Monoclinic Ga2Al2Te5Se from first principles

This crystal was built from GaAlSe3 (Cmc21) by replacing 83.3% of the Se by Te in an ordered pattern.

Method
The geometry is from r2SCAN+D3(BJ) (our DFT code, 500 eV cutoff) under symmetry constraints. Values from the hybrid HSE06+D3(BJ) (our DFT code) and rVV10 (our DFT code) follow a separate relaxation.

Computing times, on virtual CPUs of a shared AMD EPYC server
Method | k-points | One run
r2SCAN+D3(BJ) (our DFT code) | 7×4×7 | 3.2 min on 1 CPU
rVV10 (our DFT code) | 7×4×7 | 2.1 min on 1 CPU
r2SCAN+D4 (VASP) | 7×4×7 | not given
DD-r2SCANH (VASP) | 4×2×4 | not given
HSE06+D3(BJ) (our DFT code) | 4×3×4 | 91 s on 2 CPUs
One run is the wall time to compute the 10-atom cell from scratch, at fixed geometry with those k-points, plus any analysis of its bands, orbitals and charges, which differs between methods. One run of DD-r2SCANH (VASP) leaves out the run for its permittivity. Semilocal runs correct the energies, forces and stresses of HSE06+D3(BJ) (our DFT code) for a coarse k-mesh, and a single run's time leaves them out.

Spin-orbit coupling is left out of the properties listed below, though the crystal holds Te. HSE06+D3(BJ) (our DFT code): In tests on layered crystals, this functional made a layer's own lattice about 1% too small, and put the layers about 3% too close. The HSE06+D3(BJ) k-mesh is coarse, which can put its gap about 0.05 eV off.

Structure
The crystal is monoclinic (Cm). Its primitive cell in POSCAR format:
Ga2Al2Te5Se
1.0
4.0462 0 0
0 0.0458 6.5924
2.0231 -10.5356 -0.0696
Al Ga Te Se
2 2 5 1
Direct
0.3357 0.5527 0.3285
0.6686 0.0639 0.6627
0.1211 0.4985 0.7578
0.8791 0.0083 0.2417
0.1052 0.8821 0.7896
0.2294 0.2949 0.5412
0.7741 0.7941 0.4517
0.4367 0.8309 0.1266
0.5623 0.336 0.8754
0.8876 0.3712 0.2248

Properties
Property | Method and value
Band gap (eV) | r2SCAN+D3(BJ) gives 1.13, HSE06+D3(BJ) gives 1.17, rVV10 gives 0.58
Formation energy (eV/atom) | r2SCAN+D3(BJ) gives −0.476, HSE06+D3(BJ) gives −0.484, rVV10 gives −0.356
Volume per atom (Å³) | r2SCAN+D3(BJ) gives 28.10, HSE06+D3(BJ) gives 26.41, rVV10 gives 29.22
Bulk modulus (GPa) | rVV10 gives 32

In r2SCAN+D3(BJ) the gap is nearly direct; the valence edge is mainly Te p; the conduction edge is mainly Al s and Te p. The hybrid DD-r2SCANH in the program VASP disagrees on the band gap, giving 1.58 eV.

Stability
At 0 K, r2SCAN+D3(BJ) finds no imaginary vibration at the zone centre. Its r2SCAN+D3(BJ) energy of mixing from GaAlSe3 and GaAlTe3 in the Cmc21 structure is +13 meV/atom.